Relaxed structures: Mo4S7Se

The amount of Cr in Mo4S7Se was varied, by putting it in place of one Mo atom (site 1 of 4) in cells of 24 and 12 atoms. In each cell the atoms and the lattice relaxed.

Mo4S7Se (Cm), relaxed in r2SCAN+D3(BJ) (VASP):
{"group": "Cm", "cell": {"a": 25.458, "b": 3.185, "c": 5.514, "beta": 102.49}, "sites": [["Mo", "2a", 0.1229, 0, 0.7866], ["Mo", "2a", 0.1229, 0.5, 0.2918], ["Mo", "2a", 0.3759, 0.5, 0.2097], ["Mo", "2a", 0.376, 0, 0.7095], ["S", "2a", 0.0603, 0, 0.3929], ["S", "2a", 0.0614, 0.5, 0.8948], ["S", "2a", 0.1852, 0, 0.5181], ["S", "2a", 0.3136, 0.5, 0.4812], ["S", "2a", 0.3137, 0, 0.9803], ["S", "2a", 0.4382, 0, 0.1053], ["S", "2a", 0.4383, 0.5, 0.6052], ["Se", "2a", 0.1917, 0.5, 0.0247]]}

Mo4S7Se (Cm), relaxed in optB88-vdW (SIESTA):
{"group": "Cm", "cell": {"a": 25.7, "b": 3.219, "c": 5.571, "beta": 102.51}, "sites": [["Mo", "2a", 0.1238, 0.5, 0.2903], ["Mo", "2a", 0.1239, 0, 0.7901], ["Mo", "2a", 0.3774, 0, 0.7082], ["Mo", "2a", 0.3774, 0.5, 0.214], ["S", "2a", 0.0611, 0, 0.3942], ["S", "2a", 0.0611, 0.5, 0.8941], ["S", "2a", 0.1865, 0.5, 0.02], ["S", "2a", 0.1866, 0, 0.519], ["S", "2a", 0.3147, 0.5, 0.4817], ["S", "2a", 0.4393, 0, 0.106], ["S", "2a", 0.4405, 0.5, 0.6078], ["Se", "2a", 0.3076, 0, 0.9747]]}

Cr substituting for Mo (site 1 of 4) in Mo4S7Se (Cm), 12.5% Cr, relaxed in r2SCAN+D3(BJ) (VASP) (doubtful):
24
Lattice="-1.1156 3.1709 5.375 1.114 3.171 -5.3753 -11.5872 -1.5822 -5.1877" pbc="T T T"
Mo -7.864 1.588 -8.138
S -9.759 1.587 -6.674
S -6.711 1.59 -6.045
Mo -8.413 0.003 -5.477
Mo -8.416 3.174 -5.478
S -3.757 3.171 -4.461
S -10.291 0.001 -3.987
S -10.293 3.174 -3.987
S -0.806 3.172 -3.845
Se -7.11 0.004 -3.322
Se -7.113 3.173 -3.325
Mo -8.981 1.588 -2.764
Cr -2.644 3.172 -2.418
S -4.295 1.635 -1.853
S -4.296 4.707 -1.853
S -10.878 1.588 -1.298
S -1.346 1.637 -1.245
S -1.347 4.707 -1.245
S -7.827 1.588 -0.671
Mo -3.198 1.59 0.274
Mo -3.199 4.753 0.274
S -4.911 3.171 0.846
S -1.857 3.172 1.483
Mo -3.755 3.172 2.952

Cr substituting for Mo (site 1 of 4) in Mo4S7Se (Cm), 12.5% Cr, relaxed in PBE+D3(BJ) (GPAW) (doubtful):
24
Lattice="-1.106 3.15 5.3396 1.1095 3.15 -5.3389 -11.3417 -1.5819 -5.1173" pbc="T T T"
Mo -7.683 1.57 -8.057
S -9.585 1.57 -6.606
S -6.512 1.57 -5.972
Mo -8.228 -0.005 -5.412
Mo -8.229 3.145 -5.413
S -3.712 3.149 -4.426
S -10.118 -0.006 -3.939
S -10.118 3.148 -3.938
S -0.734 3.147 -3.804
Se -6.909 -0.005 -3.266
Se -6.911 3.143 -3.27
Mo -8.794 1.57 -2.719
Cr -2.583 3.148 -2.393
S -4.246 1.624 -1.836
S -4.244 4.674 -1.836
S -10.698 1.572 -1.265
S -1.272 1.624 -1.224
S -1.271 4.671 -1.223
S -7.621 1.568 -0.635
Mo -3.135 1.579 0.282
Mo -3.133 4.717 0.283
S -4.859 3.149 0.844
S -1.778 3.147 1.487
Mo -3.687 3.148 2.939

Cr substituting for Mo (site 1 of 4) in Mo4S7Se (Cm), 12.5% Cr, relaxed in optB88-vdW (SIESTA) (doubtful):
24
Lattice="-1.1274 3.2051 5.4303 1.1283 3.2052 -5.4301 -11.6929 -1.6044 -5.2346" pbc="T T T"
Mo -7.942 1.601 -8.212
S -9.867 1.601 -6.737
S -6.769 1.602 -6.097
Mo -8.497 -0.001 -5.526
Mo -8.499 3.204 -5.527
S -3.794 3.205 -4.514
S -10.403 -0.003 -4.021
S -10.404 3.206 -4.021
S -0.791 3.204 -3.887
Se -7.157 -0.001 -3.341
Se -7.159 3.203 -3.345
Mo -9.072 1.601 -2.783
Cr -2.659 3.205 -2.445
S -4.338 1.651 -1.876
S -4.338 4.759 -1.876
S -10.998 1.602 -1.306
S -1.339 1.651 -1.256
S -1.338 4.758 -1.256
S -7.898 1.6 -0.668
Mo -3.22 1.607 0.275
Mo -3.22 4.802 0.275
S -4.961 3.205 0.85
S -1.856 3.204 1.498
Mo -3.784 3.205 2.979

Cr substituting for Mo (site 1 of 4) in Mo4S7Se (Cm), 25% Cr, relaxed in r2SCAN+D3(BJ) (VASP) (doubtful):
12
Lattice="0 3.1567 0 -1.1131 0 5.3483 11.5636 -1.5784 5.1607" pbc="T T T"
S 1.281 1.578 1.201
Mo 2.598 0 2.422
S 7.327 0 3.283
S 0.7 0 3.879
S 3.758 0 4.509
Mo 2.052 1.578 5.072
Mo 8.375 0 5.426
S 6.692 1.578 6.055
S 9.664 1.578 6.678
Se 3.359 1.578 7.219
Cr 7.819 1.578 8.085
S 9.077 0 9.224

Cr substituting for Mo (site 1 of 4) in Mo4S7Se (Cm), 25% Cr, relaxed in PBE+D3(BJ) (GPAW) (doubtful):
12
Lattice="0 3.1359 0 -1.1045 0 5.3123 11.3166 -1.568 5.0931" pbc="T T T"
S 1.207 1.568 1.18
Mo 2.538 0 2.397
S 7.127 0 3.231
S 0.634 0 3.842
S 3.718 0 4.475
Mo 1.999 1.568 5.031
Mo 8.19 0 5.366
S 6.494 1.568 5.985
S 9.494 1.568 6.614
Se 3.322 1.568 7.169
Cr 7.638 1.568 8.003
S 8.911 0 9.14

Cr substituting for Mo (site 1 of 4) in Mo4S7Se (Cm), 25% Cr, relaxed in optB88-vdW (SIESTA) (doubtful):
12
Lattice="0 3.1911 0 -1.1261 0 5.403 11.6652 -1.5956 5.2065" pbc="T T T"
S 1.273 1.596 1.215
Mo 2.611 0 2.451
S 7.384 0 3.306
S 0.683 0 3.918
S 3.791 0 4.56
Mo 2.059 1.596 5.125
Mo 8.454 0 5.472
S 6.743 1.596 6.101
S 9.767 1.596 6.735
Se 3.403 1.596 7.302
Cr 7.891 1.596 8.157
S 9.175 0 9.315
